Relaxed structures: Zr3Al2

Films of Zr3Al2 with (100) faces were cut to different thicknesses. Each has the bulk's composition, and bare surfaces. The in-plane lattice was held at the bulk's, and all atoms relaxed.

Zr3Al2 (P42/mnm), relaxed in r2SCAN:
{"group": "P4_2/mnm", "cell": {"a": 7.656, "c": 6.985}, "sites": [["Al", "8j", 0.1208, 0.8792, 0.2856], ["Zr", "4d", 0, 0.5, 0.25], ["Zr", "4f", 0.1578, 0.1578, 0], ["Zr", "4g", 0.198, 0.198, 0.5]]}

Zr3Al2 (P42/mnm), relaxed in PBEsol:
{"group": "P4_2/mnm", "cell": {"a": 7.582, "c": 6.933}, "sites": [["Al", "8j", 0.1215, 0.8785, 0.2879], ["Zr", "4d", 0, 0.5, 0.25], ["Zr", "4f", 0.1559, 0.1559, 0], ["Zr", "4g", 0.1998, 0.1998, 0.5]]}

The (100) surface of Zr3Al2 (P42/mnm), 3.8 Å film, relaxed in r2SCAN:
10
Lattice="7.6561 0 0 0 6.9852 0 0 0 16.0296" pbc="T T F"
Zr 1.672 3.493 6.787
Al 6.84 2.093 6.889
Al 6.84 4.892 6.889
Zr 1.314 0 7.29
Zr 3.828 1.956 8.015
Zr 3.828 5.029 8.015
Zr 6.342 0 8.74
Al 0.816 2.093 9.141
Al 0.816 4.892 9.141
Zr 5.984 3.493 9.242

The (100) surface of Zr3Al2 (P42/mnm), 3.8 Å film, relaxed in PBEsol:
10
Lattice="7.5817 0 0 0 6.933 0 0 0 16.0296" pbc="T T F"
Zr 1.676 3.467 6.819
Al 6.777 2.065 6.873
Al 6.777 4.868 6.873
Zr 1.307 0 7.317
Zr 3.791 1.954 8.015
Zr 3.791 4.979 8.015
Zr 6.275 0 8.713
Al 0.805 2.065 9.157
Zr 5.905 3.467 9.21
Al 0.805 4.868 9.157

The (100) surface of Zr3Al2 (P42/mnm), 7.6 Å film, relaxed in r2SCAN:
20
Lattice="7.6561 0 0 0 6.9852 0 0 0 19.8208" pbc="T T F"
Zr 1.593 3.493 6.659
Zr 1.288 0 6.92
Al 6.772 2.043 6.99
Al 6.772 4.942 6.99
Zr 3.763 1.68 8.094
Zr 3.763 5.305 8.094
Al 0.9 2.018 8.96
Al 0.9 4.967 8.96
Zr 6.477 0 9.152
Zr 6.051 3.493 9.42
Zr 2.223 0 10.401
Zr 2.649 3.493 10.669
Al 4.728 1.474 10.861
Al 4.728 5.511 10.861
Zr 7.591 1.812 11.727
Zr 7.591 5.173 11.727
Al 2.944 1.45 12.83
Al 2.944 5.535 12.83
Zr 5.116 3.493 12.901
Zr 5.421 0 13.162

The (100) surface of Zr3Al2 (P42/mnm), 7.6 Å film, relaxed in PBEsol:
20
Lattice="7.5817 0 0 0 6.933 0 0 0 19.8208" pbc="T T F"
Zr 1.625 3.467 6.708
Zr 1.294 0 7.001
Al 6.703 2.031 6.988
Al 6.703 4.902 6.988
Zr 3.725 1.647 8.119
Zr 3.725 5.286 8.119
Al 0.884 2.035 8.986
Al 0.884 4.898 8.986
Zr 6.438 0 9.132
Zr 5.931 3.467 9.405
Zr 2.14 0 10.416
Zr 2.647 3.467 10.689
Al 4.674 1.432 10.835
Al 4.674 5.501 10.835
Zr 7.515 1.819 11.702
Zr 7.515 5.114 11.702
Al 2.912 1.435 12.833
Zr 5.085 3.467 12.819
Al 2.912 5.498 12.833
Zr 5.416 0 13.113

The (100) surface of Zr3Al2 (P42/mnm), 11.4 Å film, relaxed in r2SCAN:
30
Lattice="7.6561 0 0 0 6.9852 0 0 0 23.612" pbc="T T F"
Zr 1.595 3.493 6.629
Zr 1.299 0 6.935
Al 6.78 2.063 6.987
Al 6.78 4.922 6.987
Zr 3.783 1.76 8.068
Zr 3.783 5.225 8.068
Al 0.903 2.022 8.95
Al 0.903 4.963 8.95
Zr 6.494 0 9.12
Zr 6.089 3.493 9.446
Zr 2.278 0 10.27
Zr 2.648 3.493 10.602
Al 4.765 1.461 10.881
Al 4.765 5.524 10.881
Zr 0 1.796 11.806
Zr 0 5.19 11.806
Al 2.891 1.461 12.731
Al 2.891 5.524 12.731
Zr 5.008 3.493 13.01
Zr 5.379 0 13.342
Zr 1.567 3.493 14.166
Zr 1.162 0 14.492
Al 6.753 2.022 14.662
Al 6.753 4.963 14.662
Zr 3.874 1.76 15.544
Zr 3.874 5.225 15.544
Al 0.876 2.063 16.625
Al 0.876 4.922 16.625
Zr 6.357 0 16.677
Zr 6.061 3.493 16.983

The (100) surface of Zr3Al2 (P42/mnm), 11.4 Å film, relaxed in PBEsol:
30
Lattice="7.5817 0 0 0 6.933 0 0 0 23.612" pbc="T T F"
Zr 1.597 3.467 6.688
Zr 1.285 0 7.039
Al 6.687 2.054 7.014
Al 6.687 4.879 7.014
Zr 3.732 1.766 8.118
Zr 3.732 5.167 8.118
Al 0.878 2.031 8.993
Al 0.878 4.902 8.993
Zr 6.429 0 9.104
Zr 5.995 3.467 9.48
Zr 2.239 0 10.259
Zr 2.628 3.467 10.636
Al 4.726 1.43 10.89
Al 4.726 5.503 10.89
Zr 0 1.777 11.806
Zr 0 5.156 11.806
Al 2.855 1.43 12.723
Al 2.855 5.503 12.723
Zr 4.954 3.467 12.976
Zr 5.343 0 13.353
Zr 1.587 3.467 14.132
Zr 1.153 0 14.508
Al 6.703 2.031 14.619
Al 6.703 4.902 14.619
Zr 3.85 1.766 15.494
Zr 3.85 5.167 15.494
Zr 6.297 0 16.573
Al 0.894 2.054 16.598
Al 0.894 4.879 16.598
Zr 5.985 3.467 16.924

The (100) surface of Zr3Al2 (P42/mnm), 15.2 Å film, relaxed in r2SCAN:
40
Lattice="7.6561 0 0 0 6.9852 0 0 0 27.4032" pbc="T T F"
Zr 1.584 3.493 6.615
Zr 1.299 0 6.9
Al 6.773 2.054 6.971
Al 6.773 4.931 6.971
Zr 3.777 1.748 8.044
Zr 3.777 5.237 8.044
Al 0.899 2.011 8.929
Al 0.899 4.974 8.929
Zr 6.482 0 9.107
Zr 6.084 3.493 9.422
Zr 2.276 0 10.264
Zr 2.645 3.493 10.569
Al 4.753 1.468 10.86
Al 4.753 5.517 10.86
Zr 7.639 1.805 11.785
Zr 7.639 5.18 11.785
Al 2.893 1.49 12.71
Al 2.893 5.495 12.71
Zr 5.026 3.493 12.99
Zr 5.355 0 13.301
Zr 1.527 3.493 14.102
Zr 1.198 0 14.413
Al 6.721 2.003 14.693
Al 6.721 4.983 14.693
Zr 3.811 1.687 15.618
Zr 3.811 5.298 15.618
Al 0.925 2.025 16.543
Al 0.925 4.96 16.543
Zr 6.473 0 16.834
Zr 6.104 3.493 17.139
Zr 2.256 0 17.981
Zr 2.654 3.493 18.296
Al 4.727 1.481 18.474
Al 4.727 5.504 18.474
Zr 7.605 1.745 19.36
Zr 7.605 5.24 19.36
Al 2.945 1.438 20.433
Al 2.945 5.547 20.433
Zr 5.127 3.493 20.503
Zr 5.412 0 20.788

The (100) surface of Zr3Al2 (P42/mnm), 15.2 Å film, relaxed in PBEsol:
40
Lattice="7.5817 0 0 0 6.933 0 0 0 27.4032" pbc="T T F"
Zr 1.603 3.467 6.7
Zr 1.303 0 7.016
Al 6.7 2.038 7.009
Al 6.7 4.895 7.009
Zr 3.738 1.736 8.112
Zr 3.738 5.197 8.112
Al 0.88 2.02 8.994
Al 0.88 4.913 8.994
Zr 6.429 0 9.121
Zr 5.982 3.467 9.447
Zr 2.225 0 10.288
Zr 2.637 3.467 10.617
Al 4.716 1.44 10.883
Al 4.716 5.493 10.883
Zr 7.563 1.817 11.809
Zr 7.563 5.116 11.809
Al 2.865 1.454 12.724
Al 2.865 5.479 12.724
Zr 4.952 3.467 12.988
Zr 5.345 0 13.312
Zr 1.554 3.467 14.092
Zr 1.161 0 14.415
Al 6.656 2.012 14.679
Al 6.656 4.921 14.679
Zr 3.772 1.649 15.594
Zr 3.772 5.284 15.594
Al 0.925 2.026 16.52
Al 0.925 4.907 16.52
Zr 6.428 0 16.786
Zr 6.016 3.467 17.115
Zr 2.191 0 17.957
Zr 2.638 3.467 18.282
Al 4.671 1.447 18.409
Al 4.671 5.486 18.409
Zr 7.529 1.731 19.291
Zr 7.529 5.203 19.291
Al 2.909 1.428 20.394
Zr 5.094 3.467 20.387
Al 2.909 5.505 20.394
Zr 5.394 0 20.703
